Relaxed structures: Li2ClBr

One point defect at a time was put into Li2ClBr: Li vacancy; Br-on-Cl antisite; Cl-on-Br antisite. The perfect cell has 28 atoms. Its lattice was held, and the atoms relaxed.

A neutral Li vacancy in Li2ClBr (R-3m), 28-atom cell, spin-polarized, relaxed in PBE (GPAW):
{"group": "R3", "cell": {"a": 9.981, "c": 18.459}, "sites": [["Br", "3a", 0, 0, 0.7131], ["Br", "9b", 0.0449, 0.8062, 0.3805], ["Br", "9b", 0.1452, 0.4283, 0.7151], ["Cl", "3a", 0, 0, 0.2145], ["Cl", "9b", 0.0427, 0.8074, 0.8805], ["Cl", "9b", 0.1297, 0.4133, 0.2177], ["Li", "3a", 0, 0, 0.9569], ["Li", "9b", 0.0434, 0.8122, 0.6187], ["Li", "9b", 0.0551, 0.8111, 0.1393], ["Li", "9b", 0.138, 0.4195, 0.4719], ["Li", "9b", 0.1439, 0.4312, 0.9585]]}

A neutral Br-on-Cl antisite in Li2ClBr (R-3m), 28-atom cell, relaxed in PBE (GPAW):
{"group": "R-3", "cell": {"a": 9.981, "c": 18.459}, "sites": [["Br", "3a", 0, 0, 0], ["Br", "3b", 0, 0, 0.5], ["Br", "18f", 0.0487, 0.8097, 0.1671], ["Cl", "18f", 0.0461, 0.8102, 0.6668], ["Li", "6c", 0, 0, 0.2548], ["Li", "18f", 0.0468, 0.81, 0.4119], ["Li", "18f", 0.0498, 0.8036, 0.9193]]}

A neutral Cl-on-Br antisite in Li2ClBr (R-3m), 28-atom cell, relaxed in PBE (GPAW):
{"group": "R-3", "cell": {"a": 9.981, "c": 18.459}, "sites": [["Br", "18f", 0.049, 0.8091, 0.6666], ["Cl", "3a", 0, 0, 0], ["Cl", "3b", 0, 0, 0.5], ["Cl", "18f", 0.049, 0.813, 0.1653], ["Li", "6c", 0, 0, 0.2449], ["Li", "18f", 0.0459, 0.8181, 0.9151], ["Li", "18f", 0.0482, 0.8086, 0.4217]]}
